Relaxed structures: GdIr2Si2

Biaxial strain was applied to GdIr2Si2 in the (001) plane. Positive strain is tensile. The atoms and the rest of the lattice relaxed, so that the only stress is the imposed one.

GdIr2Si2 (I4/mmm), spin-polarized, relaxed in HSEsol:
{"group": "I4/mmm", "cell": {"a": 4.031, "c": 9.943}, "sites": [["Gd", "2a", 0, 0, 0], ["Ir", "4d", 0, 0.5, 0.25], ["Si", "4e", 0, 0, 0.3766]]}

GdIr2Si2 (I4/mmm), -2% biaxial strain in the (001) plane, spin-polarized, relaxed in PBEsol:
{"group": "I4/mmm", "cell": {"a": 3.963, "c": 10.1}, "sites": [["Gd", "2a", 0, 0, 0], ["Ir", "4d", 0, 0.5, 0.25], ["Si", "4e", 0, 0, 0.3793]]}

GdIr2Si2 (I4/mmm), -2% biaxial strain in the (001) plane, spin-polarized, relaxed in r2SCAN:
{"group": "I4/mmm", "cell": {"a": 3.987, "c": 10.14}, "sites": [["Gd", "2a", 0, 0, 0], ["Ir", "4d", 0, 0.5, 0.25], ["Si", "4e", 0, 0, 0.3781]]}

GdIr2Si2 (I4/mmm), -2% biaxial strain in the (001) plane, spin-polarized, relaxed in HSE06:
{"group": "I4/mmm", "cell": {"a": 3.975, "c": 10.142}, "sites": [["Gd", "2a", 0, 0, 0], ["Ir", "4d", 0, 0.5, 0.25], ["Si", "4e", 0, 0, 0.3772]]}

GdIr2Si2 (I4/mmm), -2% biaxial strain in the (001) plane, spin-polarized, relaxed in HSEsol:
{"group": "I4/mmm", "cell": {"a": 3.95, "c": 10.082}, "sites": [["Gd", "2a", 0, 0, 0], ["Ir", "4d", 0, 0.5, 0.25], ["Si", "4e", 0, 0, 0.3776]]}

GdIr2Si2 (I4/mmm), -1% biaxial strain in the (001) plane, spin-polarized, relaxed in PBEsol:
{"group": "I4/mmm", "cell": {"a": 4.004, "c": 10.029}, "sites": [["Gd", "2a", 0, 0, 0], ["Ir", "4d", 0, 0.5, 0.25], ["Si", "4e", 0, 0, 0.3787]]}

GdIr2Si2 (I4/mmm), -1% biaxial strain in the (001) plane, spin-polarized, relaxed in r2SCAN:
{"group": "I4/mmm", "cell": {"a": 4.028, "c": 10.068}, "sites": [["Gd", "2a", 0, 0, 0], ["Ir", "4d", 0, 0.5, 0.25], ["Si", "4e", 0, 0, 0.3775]]}

GdIr2Si2 (I4/mmm), -1% biaxial strain in the (001) plane, spin-polarized, relaxed in HSE06:
{"group": "I4/mmm", "cell": {"a": 4.016, "c": 10.071}, "sites": [["Gd", "2a", 0, 0, 0], ["Ir", "4d", 0, 0.5, 0.25], ["Si", "4e", 0, 0, 0.3767]]}

GdIr2Si2 (I4/mmm), -1% biaxial strain in the (001) plane, spin-polarized, relaxed in HSEsol:
{"group": "I4/mmm", "cell": {"a": 3.99, "c": 10.011}, "sites": [["Gd", "2a", 0, 0, 0], ["Ir", "4d", 0, 0.5, 0.25], ["Si", "4e", 0, 0, 0.3771]]}

GdIr2Si2 (I4/mmm), +1% biaxial strain in the (001) plane, spin-polarized, relaxed in PBEsol:
{"group": "I4/mmm", "cell": {"a": 4.085, "c": 9.896}, "sites": [["Gd", "2a", 0, 0, 0], ["Ir", "4d", 0, 0.5, 0.25], ["Si", "4e", 0, 0, 0.3775]]}

GdIr2Si2 (I4/mmm), +1% biaxial strain in the (001) plane, spin-polarized, relaxed in r2SCAN:
{"group": "I4/mmm", "cell": {"a": 4.109, "c": 9.935}, "sites": [["Gd", "2a", 0, 0, 0], ["Ir", "4d", 0, 0.5, 0.25], ["Si", "4e", 0, 0, 0.3766]]}

GdIr2Si2 (I4/mmm), +1% biaxial strain in the (001) plane, spin-polarized, relaxed in HSE06:
{"group": "I4/mmm", "cell": {"a": 4.097, "c": 9.94}, "sites": [["Gd", "2a", 0, 0, 0], ["Ir", "4d", 0, 0.5, 0.25], ["Si", "4e", 0, 0, 0.3759]]}

GdIr2Si2 (I4/mmm), +1% biaxial strain in the (001) plane, spin-polarized, relaxed in HSEsol:
{"group": "I4/mmm", "cell": {"a": 4.071, "c": 9.879}, "sites": [["Gd", "2a", 0, 0, 0], ["Ir", "4d", 0, 0.5, 0.25], ["Si", "4e", 0, 0, 0.3762]]}

GdIr2Si2 (I4/mmm), +2% biaxial strain in the (001) plane, spin-polarized, relaxed in PBEsol:
{"group": "I4/mmm", "cell": {"a": 4.125, "c": 9.833}, "sites": [["Gd", "2a", 0, 0, 0], ["Ir", "4d", 0, 0.5, 0.25], ["Si", "4e", 0, 0, 0.377]]}

GdIr2Si2 (I4/mmm), +2% biaxial strain in the (001) plane, spin-polarized, relaxed in r2SCAN:
{"group": "I4/mmm", "cell": {"a": 4.15, "c": 9.871}, "sites": [["Gd", "2a", 0, 0, 0], ["Ir", "4d", 0, 0.5, 0.25], ["Si", "4e", 0, 0, 0.3762]]}

GdIr2Si2 (I4/mmm), +2% biaxial strain in the (001) plane, spin-polarized, relaxed in HSE06:
{"group": "I4/mmm", "cell": {"a": 4.137, "c": 9.878}, "sites": [["Gd", "2a", 0, 0, 0], ["Ir", "4d", 0, 0.5, 0.25], ["Si", "4e", 0, 0, 0.3755]]}

GdIr2Si2 (I4/mmm), +2% biaxial strain in the (001) plane, spin-polarized, relaxed in HSEsol:
{"group": "I4/mmm", "cell": {"a": 4.111, "c": 9.818}, "sites": [["Gd", "2a", 0, 0, 0], ["Ir", "4d", 0, 0.5, 0.25], ["Si", "4e", 0, 0, 0.3757]]}

GdIr2Si2 (I4/mmm), +2% biaxial strain in the (001) plane, other dimensions held, spin-polarized, relaxed in PBEsol:
{"group": "I4/mmm", "cell": {"a": 4.125, "c": 9.96}, "sites": [["Gd", "2a", 0, 0, 0], ["Ir", "4d", 0, 0.5, 0.25], ["Si", "4e", 0, 0, 0.3765]]}

GdIr2Si2 (I4/mmm), +2% biaxial strain in the (001) plane, other dimensions held, spin-polarized, relaxed in r2SCAN:
{"group": "I4/mmm", "cell": {"a": 4.15, "c": 10.0}, "sites": [["Gd", "2a", 0, 0, 0], ["Ir", "4d", 0, 0.5, 0.25], ["Si", "4e", 0, 0, 0.3755]]}

GdIr2Si2 (I4/mmm), +2% biaxial strain in the (001) plane, other dimensions held, spin-polarized, relaxed in HSE06:
{"group": "I4/mmm", "cell": {"a": 4.137, "c": 10.003}, "sites": [["Gd", "2a", 0, 0, 0], ["Ir", "4d", 0, 0.5, 0.25], ["Si", "4e", 0, 0, 0.3748]]}

GdIr2Si2 (I4/mmm), +2% biaxial strain in the (001) plane, other dimensions held, spin-polarized, relaxed in HSEsol:
{"group": "I4/mmm", "cell": {"a": 4.111, "c": 9.943}, "sites": [["Gd", "2a", 0, 0, 0], ["Ir", "4d", 0, 0.5, 0.25], ["Si", "4e", 0, 0, 0.3751]]}
